Relaxed structures: CdZnO2

The amount of In in CdZnO2 was varied, by putting it in place of one Cd atom (site 2 of 3) in cells of 36 and 24 atoms. In each cell the atoms and the lattice relaxed.

CdZnO2 (P3m1), relaxed in LDA (CP2K):
{"group": "P3m1", "cell": {"a": 3.34, "c": 16.793}, "sites": [["Cd", "1a", 0, 0, 0.8178], ["Cd", "1c", "2/3", "1/3", 0.0018], ["Cd", "1c", "2/3", "1/3", 0.3351], ["O", "1a", 0, 0, 0.0574], ["O", "1a", 0, 0, 0.3908], ["O", "1a", 0, 0, 0.6878], ["O", "1c", "2/3", "1/3", 0.2053], ["O", "1c", "2/3", "1/3", 0.5387], ["O", "1c", "2/3", "1/3", 0.8738], ["Zn", "1a", 0, 0, 0.1716], ["Zn", "1a", 0, 0, 0.5051], ["Zn", "1c", "2/3", "1/3", 0.6542]]}

In substituting for Cd (site 2 of 3) in CdZnO2 (P3m1), 11.1% In, relaxed in r2SCAN (VASP):
{"group": "P31m", "cell": {"a": 5.879, "c": 16.887}, "sites": [["Cd", "1a", 0, 0, 0.6635], ["Cd", "2b", "1/3", "2/3", 0], ["Cd", "2b", "1/3", "2/3", 0.664], ["Cd", "3c", 0, 0.3273, 0.182], ["In", "1a", 0, 0, 0.9925], ["O", "1a", 0, 0, 0.1151], ["O", "1a", 0, 0, 0.4628], ["O", "1a", 0, 0, 0.7967], ["O", "2b", "1/3", "2/3", 0.1275], ["O", "2b", "1/3", "2/3", 0.462], ["O", "2b", "1/3", "2/3", 0.7972], ["O", "3c", 0, 0.323, 0.9446], ["O", "3c", 0, 0.3322, 0.3125], ["O", "3c", 0, 0.3338, 0.6104], ["Zn", "1a", 0, 0, 0.3466], ["Zn", "2b", "1/3", "2/3", 0.3457], ["Zn", "3c", 0, 0.3337, 0.4946], ["Zn", "3c", 0, 0.334, 0.8265]]}

In substituting for Cd (site 2 of 3) in CdZnO2 (P3m1), 11.1% In, relaxed in PBEsol (VASP):
{"group": "P31m", "cell": {"a": 5.864, "c": 16.846}, "sites": [["Cd", "1a", 0, 0, 0.6638], ["Cd", "2b", "1/3", "2/3", 0.0001], ["Cd", "2b", "1/3", "2/3", 0.6643], ["Cd", "3c", 0, 0.3278, 0.1819], ["In", "1a", 0, 0, 0.9929], ["O", "1a", 0, 0, 0.1158], ["O", "1a", 0, 0, 0.4629], ["O", "1a", 0, 0, 0.7966], ["O", "2b", "1/3", "2/3", 0.1274], ["O", "2b", "1/3", "2/3", 0.462], ["O", "2b", "1/3", "2/3", 0.7971], ["O", "3c", 0, 0.3238, 0.9446], ["O", "3c", 0, 0.3322, 0.312], ["O", "3c", 0, 0.3338, 0.6107], ["Zn", "1a", 0, 0, 0.3464], ["Zn", "2b", "1/3", "2/3", 0.3453], ["Zn", "3c", 0, 0.3338, 0.4948], ["Zn", "3c", 0, 0.3339, 0.8262]]}

In substituting for Cd (site 2 of 3) in CdZnO2 (P3m1), 11.1% In, relaxed in LDA (CP2K):
{"group": "P31m", "cell": {"a": 5.792, "c": 16.753}, "sites": [["Cd", "1a", 0, 0, 0.3356], ["Cd", "2b", "1/3", "2/3", 0.3356], ["Cd", "2b", "1/3", "2/3", 0.9989], ["Cd", "3c", 0, 0.673, 0.8175], ["In", "1a", 0, 0, 0.0073], ["O", "1a", 0, 0, 0.2031], ["O", "1a", 0, 0, 0.5375], ["O", "1a", 0, 0, 0.8844], ["O", "2b", "1/3", "2/3", 0.2032], ["O", "2b", "1/3", "2/3", 0.5383], ["O", "2b", "1/3", "2/3", 0.8723], ["O", "3c", 0, 0.6666, 0.3901], ["O", "3c", 0, 0.6676, 0.6877], ["O", "3c", 0, 0.6745, 0.0561], ["Zn", "1a", 0, 0, 0.6534], ["Zn", "2b", "1/3", "2/3", 0.6545], ["Zn", "3c", 0, 0.6656, 0.1737], ["Zn", "3c", 0, 0.6662, 0.5054]]}

In substituting for Cd (site 2 of 3) in CdZnO2 (P3m1), 16.7% In, relaxed in r2SCAN (VASP):
24
Lattice="-2.942 0 1.6986 2.942 0 1.6986 0 33.8109 0" pbc="T T T"
O 0 0.921 0
Zn 0 2.987 0
O 0 6.587 0
Zn 0 8.553 0
O 0 11.599 0
Cd 0 13.827 0
O 0 17.862 0
Zn 0 19.805 0
O 0 23.503 0
Zn 0 25.441 0
O 0 28.539 0
Cd 0 30.724 0
In -0.981 0.038 1.699
O -0.981 3.416 1.699
Cd -0.981 5.705 1.699
O -0.981 9.08 1.699
Zn -0.981 11.056 1.699
O -0.981 14.75 1.699
Cd -0.981 16.943 1.699
O -0.981 20.373 1.699
Cd -0.981 22.58 1.699
O -0.981 26.01 1.699
Zn -0.981 27.957 1.699
O -0.981 31.758 1.699

In substituting for Cd (site 2 of 3) in CdZnO2 (P3m1), 16.7% In, relaxed in PBEsol (VASP):
24
Lattice="-2.9343 0 1.6941 2.9343 0 1.6941 0 33.7352 0" pbc="T T T"
O 0 0.929 0
Zn 0 2.996 0
O 0 6.581 0
Zn 0 8.545 0
O 0 11.582 0
Cd 0 13.797 0
O 0 17.805 0
Zn 0 19.745 0
O 0 23.433 0
Zn 0 25.369 0
O 0 28.484 0
Cd 0 30.661 0
In -0.978 0.041 1.694
O -0.978 3.424 1.694
Cd -0.978 5.7 1.694
O -0.978 9.069 1.694
Zn -0.978 11.044 1.694
O -0.978 14.715 1.694
Cd -0.978 16.892 1.694
O -0.978 20.312 1.694
Cd -0.978 22.509 1.694
O -0.978 25.946 1.694
Zn -0.978 27.896 1.694
O -0.978 31.688 1.694

In substituting for Cd (site 2 of 3) in CdZnO2 (P3m1), 16.7% In, relaxed in LDA (CP2K):
24
Lattice="-2.8988 0 1.6736 2.8988 0 1.6736 0 33.553 0" pbc="T T T"
O 0 0.942 0
Zn 0 2.98 0
O 0 6.562 0
Zn 0 8.502 0
O 0 11.52 0
Cd 0 13.717 0
O 0 17.721 0
Zn 0 19.64 0
O 0 23.316 0
Zn 0 25.231 0
O 0 28.316 0
Cd 0 30.477 0
In -0.966 0.032 1.674
O -0.966 3.412 1.674
Cd -0.966 5.667 1.674
O -0.966 9.028 1.674
Zn -0.966 10.984 1.674
O -0.966 14.643 1.674
Cd -0.966 16.797 1.674
O -0.966 20.203 1.674
Cd -0.966 22.382 1.674
O -0.966 25.804 1.674
Zn -0.966 27.735 1.674
O -0.966 31.505 1.674
